Relaxed structures: MgCuSnS4

In MgCuSnS4, one Mg atom in 4 was replaced by Zn, Sb or Bi. All runs used one cell of 28 atoms, in which the atoms and the lattice relaxed.

Zn substituting for Mg in MgCuSnS4 (Imma), 1 in 4, relaxed in r2SCAN:
{"group": "P2/m", "cell": {"a": 7.218, "b": 7.416, "c": 10.304, "beta": 90.04}, "sites": [["Cu", "2m", 0.2508, 0, 0.613], ["Cu", "2n", 0.2553, 0.5, 0.8904], ["Mg", "1a", 0, 0, 0], ["Mg", "1f", 0, 0.5, 0.5], ["Mg", "1h", 0.5, 0.5, 0.5], ["S", "2m", 0.001, 0, 0.2484], ["S", "2m", 0.4974, 0, 0.7554], ["S", "2n", 0.0002, 0.5, 0.2484], ["S", "2n", 0.4997, 0.5, 0.2523], ["S", "4o", 0.2504, 0.2575, 0.4951], ["S", "4o", 0.2544, 0.2385, 0.0042], ["Sn", "4o", 0.2506, 0.2498, 0.2504], ["Zn", "1d", 0.5, 0, 0]]}

Zn substituting for Mg in MgCuSnS4 (Imma), 1 in 4, relaxed in PBEsol:
{"group": "P2/m", "cell": {"a": 7.145, "b": 7.383, "c": 10.236, "beta": 90.09}, "sites": [["Cu", "2m", 0.2511, 0, 0.6137], ["Cu", "2n", 0.2556, 0.5, 0.8904], ["Mg", "1a", 0, 0, 0], ["Mg", "1f", 0, 0.5, 0.5], ["Mg", "1h", 0.5, 0.5, 0.5], ["S", "2m", 0.002, 0, 0.7514], ["S", "2m", 0.4949, 0, 0.7562], ["S", "2n", 0.0028, 0.5, 0.7519], ["S", "2n", 0.4976, 0.5, 0.7477], ["S", "4o", 0.2506, 0.2562, 0.4969], ["S", "4o", 0.2551, 0.239, 0.0024], ["Sn", "4o", 0.2504, 0.2498, 0.2503], ["Zn", "1d", 0.5, 0, 0]]}

Sb substituting for Mg in MgCuSnS4 (Imma), 1 in 4, relaxed in r2SCAN:
{"group": "P2/m", "cell": {"a": 7.335, "b": 7.399, "c": 10.399, "beta": 90.23}, "sites": [["Cu", "2m", 0.2389, 0, 0.612], ["Cu", "2n", 0.2708, 0.5, 0.8866], ["Mg", "1a", 0, 0, 0], ["Mg", "1f", 0, 0.5, 0.5], ["Mg", "1h", 0.5, 0.5, 0.5], ["S", "2m", 0.0049, 0, 0.2457], ["S", "2m", 0.4982, 0, 0.7524], ["S", "2n", 0.0023, 0.5, 0.7536], ["S", "2n", 0.4894, 0.5, 0.2534], ["S", "4o", 0.2503, 0.2598, 0.4972], ["S", "4o", 0.252, 0.2408, 0.0057], ["Sb", "1d", 0.5, 0, 0], ["Sn", "4o", 0.2426, 0.2537, 0.2583]]}

Sb substituting for Mg in MgCuSnS4 (Imma), 1 in 4, relaxed in PBEsol:
{"group": "P2/m", "cell": {"a": 7.262, "b": 7.372, "c": 10.324, "beta": 90.36}, "sites": [["Cu", "2m", 0.2417, 0, 0.614], ["Cu", "2n", 0.2702, 0.5, 0.8867], ["Mg", "1a", 0, 0, 0], ["Mg", "1f", 0, 0.5, 0.5], ["Mg", "1h", 0.5, 0.5, 0.5], ["S", "2m", 0.0014, 0, 0.2461], ["S", "2m", 0.4964, 0, 0.7503], ["S", "2n", 0.0061, 0.5, 0.7535], ["S", "2n", 0.4918, 0.5, 0.2535], ["S", "4o", 0.2503, 0.2428, 0.005], ["S", "4o", 0.2504, 0.2588, 0.4995], ["Sb", "1d", 0.5, 0, 0], ["Sn", "4o", 0.2423, 0.2533, 0.2586]]}

Bi substituting for Mg in MgCuSnS4 (Imma), 1 in 4, relaxed in r2SCAN:
{"group": "P2/m", "cell": {"a": 7.346, "b": 7.449, "c": 10.444, "beta": 90.36}, "sites": [["Bi", "1d", 0.5, 0, 0], ["Cu", "2m", 0.2435, 0, 0.609], ["Cu", "2n", 0.2669, 0.5, 0.8866], ["Mg", "1a", 0, 0, 0], ["Mg", "1f", 0, 0.5, 0.5], ["Mg", "1h", 0.5, 0.5, 0.5], ["S", "2m", 0.0026, 0, 0.2473], ["S", "2m", 0.4968, 0, 0.2587], ["S", "2n", 0.0033, 0.5, 0.749], ["S", "2n", 0.4903, 0.5, 0.2531], ["S", "4o", 0.2399, 0.2491, 0.0082], ["S", "4o", 0.2496, 0.2613, 0.4972], ["Sn", "4o", 0.2414, 0.2536, 0.2589]]}

Bi substituting for Mg in MgCuSnS4 (Imma), 1 in 4, relaxed in PBEsol:
{"group": "P2/m", "cell": {"a": 7.26, "b": 7.437, "c": 10.366, "beta": 90.38}, "sites": [["Bi", "1d", 0.5, 0, 0], ["Cu", "2m", 0.2432, 0, 0.6092], ["Cu", "2n", 0.2643, 0.5, 0.8856], ["Mg", "1a", 0, 0, 0], ["Mg", "1f", 0, 0.5, 0.5], ["Mg", "1h", 0.5, 0.5, 0.5], ["S", "2m", 0.0013, 0, 0.7521], ["S", "2m", 0.498, 0, 0.2612], ["S", "2n", 0.0071, 0.5, 0.7485], ["S", "2n", 0.493, 0.5, 0.2527], ["S", "4o", 0.2366, 0.2511, 0.0069], ["S", "4o", 0.2495, 0.2601, 0.499], ["Sn", "4o", 0.2413, 0.2531, 0.2583]]}
